Relaxed structures: SrIrCuZn

One point defect at a time was put into SrIrCuZn: Cu-on-Zn antisite; Ir-on-Zn antisite; Sr vacancy. The perfect cell has 32 atoms. Its lattice was held, and the atoms relaxed.

A neutral Cu-on-Zn antisite in SrIrCuZn (R3m), 32-atom cell, relaxed in r2SCAN:
{"group": "R3m", "cell": {"a": 8.63, "c": 31.567}, "sites": [["Cu", "3a", 0, 0, 0.2535], ["Cu", "3a", 0, 0, 0.408], ["Cu", "3a", 0, 0, 0.9089], ["Cu", "9b", 0.0003, 0.5002, 0.4082], ["Cu", "9b", 0.0025, 0.5012, 0.9084], ["Ir", "3a", 0, 0, 0.0949], ["Ir", "3a", 0, 0, 0.5945], ["Ir", "9b", 0.0001, 0.5, 0.095], ["Ir", "9b", 0.1678, 0.3355, 0.928], ["Sr", "3a", 0, 0, 0.0001], ["Sr", "3a", 0, 0, 0.4999], ["Sr", "9b", 0.0023, 0.5012, 0], ["Sr", "9b", 0.168, 0.3359, 0.8336], ["Zn", "3a", 0, 0, 0.7556], ["Zn", "9b", 0, 0.5, 0.7553], ["Zn", "9b", 0.1669, 0.3338, 0.5886]]}

A neutral Cu-on-Zn antisite in SrIrCuZn (R3m), 32-atom cell, relaxed in PBEsol:
{"group": "R3m", "cell": {"a": 8.587, "c": 31.168}, "sites": [["Cu", "3a", 0, 0, 0.0915], ["Cu", "3a", 0, 0, 0.5923], ["Cu", "3a", 0, 0, 0.7468], ["Cu", "9b", 0.1668, 0.3337, 0.9255], ["Cu", "9b", 0.1678, 0.3356, 0.4253], ["Ir", "3a", 0, 0, 0.405], ["Ir", "3a", 0, 0, 0.9046], ["Ir", "9b", 0.0022, 0.5011, 0.4048], ["Ir", "9b", 0.1667, 0.3334, 0.2377], ["Sr", "3a", 0, 0, 0.4999], ["Sr", "3a", 0, 0, 0.9998], ["Sr", "9b", 0.0028, 0.5014, 0.4996], ["Sr", "9b", 0.1679, 0.3358, 0.3332], ["Zn", "3a", 0, 0, 0.2447], ["Zn", "9b", 0.0005, 0.5003, 0.745], ["Zn", "9b", 0.1667, 0.3334, 0.5784]]}

A neutral Ir-on-Zn antisite in SrIrCuZn (R3m), 32-atom cell, relaxed in r2SCAN:
{"group": "R3m", "cell": {"a": 8.63, "c": 31.567}, "sites": [["Cu", "3a", 0, 0, 0.4083], ["Cu", "3a", 0, 0, 0.907], ["Cu", "9b", 0.0013, 0.5006, 0.4082], ["Cu", "9b", 0.169, 0.3381, 0.2406], ["Ir", "3a", 0, 0, 0.0943], ["Ir", "3a", 0, 0, 0.2564], ["Ir", "3a", 0, 0, 0.5963], ["Ir", "9b", 0, 0.5, 0.5949], ["Ir", "9b", 0.0003, 0.5002, 0.095], ["Sr", "3a", 0, 0, 0.001], ["Sr", "3a", 0, 0, 0.4999], ["Sr", "9b", 0.0055, 0.5028, 0.0002], ["Sr", "9b", 0.1711, 0.3421, 0.8334], ["Zn", "3a", 0, 0, 0.7561], ["Zn", "9b", 0, 0.5, 0.7553], ["Zn", "9b", 0.0009, 0.5005, 0.255]]}

A neutral Ir-on-Zn antisite in SrIrCuZn (R3m), 32-atom cell, relaxed in PBEsol:
{"group": "R3m", "cell": {"a": 8.587, "c": 31.168}, "sites": [["Cu", "3a", 0, 0, 0.0935], ["Cu", "3a", 0, 0, 0.5921], ["Cu", "9b", 0.0046, 0.5023, 0.0931], ["Cu", "9b", 0.1673, 0.3347, 0.9255], ["Ir", "3a", 0, 0, 0.4029], ["Ir", "3a", 0, 0, 0.7435], ["Ir", "3a", 0, 0, 0.9054], ["Ir", "9b", 0.1668, 0.3336, 0.738], ["Ir", "9b", 0.1669, 0.3337, 0.2377], ["Sr", "3a", 0, 0, 0.4998], ["Sr", "3a", 0, 0, 0.9991], ["Sr", "9b", 0.0093, 0.5047, 0.4999], ["Sr", "9b", 0.1694, 0.3388, 0.333], ["Zn", "3a", 0, 0, 0.244], ["Zn", "9b", 0.1667, 0.3333, 0.5784], ["Zn", "9b", 0.1671, 0.3343, 0.0788]]}

A neutral Sr vacancy in SrIrCuZn (R3m), 32-atom cell, relaxed in r2SCAN:
{"group": "R3m", "cell": {"a": 8.63, "c": 31.567}, "sites": [["Cu", "3a", 0, 0, 0.407], ["Cu", "3a", 0, 0, 0.9241], ["Cu", "9b", 0.1676, 0.3352, 0.7421], ["Cu", "9b", 0.1678, 0.3356, 0.2406], ["Ir", "3a", 0, 0, 0.0978], ["Ir", "3a", 0, 0, 0.5942], ["Ir", "9b", 0.0001, 0.5001, 0.0938], ["Ir", "9b", 0.169, 0.338, 0.9265], ["Sr", "3a", 0, 0, 0.499], ["Sr", "9b", 0.0021, 0.501, 0.9994], ["Sr", "9b", 0.1675, 0.335, 0.8333], ["Zn", "3a", 0, 0, 0.2508], ["Zn", "3a", 0, 0, 0.7543], ["Zn", "9b", 0.0013, 0.5007, 0.7549], ["Zn", "9b", 0.1673, 0.3346, 0.5892]]}

A neutral Sr vacancy in SrIrCuZn (R3m), 32-atom cell, relaxed in PBEsol:
{"group": "R3m", "cell": {"a": 8.587, "c": 31.168}, "sites": [["Cu", "3a", 0, 0, 0.0759], ["Cu", "3a", 0, 0, 0.5932], ["Cu", "9b", 0.0022, 0.5011, 0.5915], ["Cu", "9b", 0.0024, 0.5012, 0.0932], ["Ir", "3a", 0, 0, 0.4053], ["Ir", "3a", 0, 0, 0.9016], ["Ir", "9b", 0.0051, 0.5026, 0.4062], ["Ir", "9b", 0.1667, 0.3334, 0.2391], ["Sr", "3a", 0, 0, 0.5008], ["Sr", "9b", 0.0007, 0.5003, 0.4999], ["Sr", "9b", 0.168, 0.336, 0.3339], ["Zn", "3a", 0, 0, 0.2464], ["Zn", "3a", 0, 0, 0.7505], ["Zn", "9b", 0.0015, 0.5008, 0.7441], ["Zn", "9b", 0.1674, 0.3348, 0.5786]]}
